Relaxed structures: FeBN2

Hydrostatic pressure was applied to FeBN2. The atoms and the lattice relaxed at each pressure.

FeBN2 (P-3m1), at 2 GPa, relaxed in rev-vdW-DF2 (VASP):
{"group": "P-3m1", "cell": {"a": 2.607, "c": 12.673}, "sites": [["B", "2c", 0, 0, 0.3762], ["Fe", "2c", 0, 0, 0.0911], ["N", "2d", "1/3", "2/3", 0.1585], ["N", "2d", "1/3", "2/3", 0.6236]]}

FeBN2 (P-3m1), at 4 GPa, relaxed in rev-vdW-DF2 (VASP):
{"group": "P-3m1", "cell": {"a": 2.594, "c": 12.413}, "sites": [["B", "2c", 0, 0, 0.3776], ["Fe", "2c", 0, 0, 0.0926], ["N", "2d", "1/3", "2/3", 0.1633], ["N", "2d", "1/3", "2/3", 0.6221]]}
